Computed properties of TiRuP2O8 (Amm2)

TiRuP2O8 was derived from RuBiO4 (Cmcm) by replacing 50% of the Ru by Ti in an ordered pattern, then replacing Bi by P.

How was it computed?
We optimised the atoms and lattice with plane-wave r2SCAN in VASP, keeping the symmetry. We then ran the hybrid HSE06 (VASP) on the result. For comparison we relaxed it with PBEsol (VASP).

Computing times, on virtual CPUs of a shared Intel Xeon server
Method | k-points | One run
r2SCAN (VASP) | 9×6×9 | not given
r2SCAN (GPAW) | 9×6×9 | 18 min on 8 CPUs
PBEsol (VASP) | 9×6×9 | not given
HSE06 (VASP) | 8×6×8 | not given
PBEsol+DMFT (w2dynamics) | 10×6×10 | not given
One run is the wall time to compute the 12-atom cell from scratch, at fixed geometry with those k-points, plus any analysis of its bands, orbitals and charges, which differs between methods. HSE06 (VASP) takes its exact exchange from every second k-point along each axis. DMFT's k-points and times are for primitive cells, which can have fewer atoms, and one run covers its bands and all the iterations of its loop.

An atom moved by 1.1 Å as the cell relaxed, so its bonds may not be those that it was built with. The formation energy's elemental references include orthorhombic P. HSE06 tends to make a metal's bands too wide and its moments too large, so a GGA is often nearer to measurement. The density of states is a broadened average over interpolated bands, and can be 20% or more from the value at the Fermi level itself.

Where are the atoms?
The crystal is orthorhombic, Amm2 (No. 38), with a = 6.269 Å, b = 3.714 Å, c = 15.677 Å. Its sites are O 4c (0.262, 0, 0.0019), 2a (0, 0, 0.4332), 2b (1/2, 0, 0.5689), 4c (0.190, 0, 0.8218), 4c (0.314, 0, 0.1769); Ti 2a (0, 0, 0.9335); Ru 2b (1/2, 0, 0.0626); P 2a (0, 0, 0.7595), 2b (1/2, 0, 0.2414).

What does the calculation predict?
Property | r2SCAN | HSE06 | PBEsol
Formation energy (eV/atom) | −1.592 | n/a | −1.534
Volume per atom (Å³) | 15.21 | n/a | 14.71
Density of states within 0.4 eV of E_F (states/eV per atom) | 0.30 | 0.09 | 0.31

It has no band gap in r2SCAN, and the states at the Fermi level are mainly Ru d and O p. It has none in HSE06 either. The machine-learned potential SevenNet-0 has no result, as it relaxes the crystal to another structure. Dynamical mean-field theory (PBEsol+DMFT in w2dynamics; U = 4.8 eV and J = 0.62 eV on Ru d; a static U of 8 eV on O p and 2 eV on P p) describes the paramagnet at 600 K. Such results depend on U and J, and some true Mott insulators stay metals. The paramagnet is a Fermi liquid. It has a mass enhancement of 1.2 and no large unscreened d moment.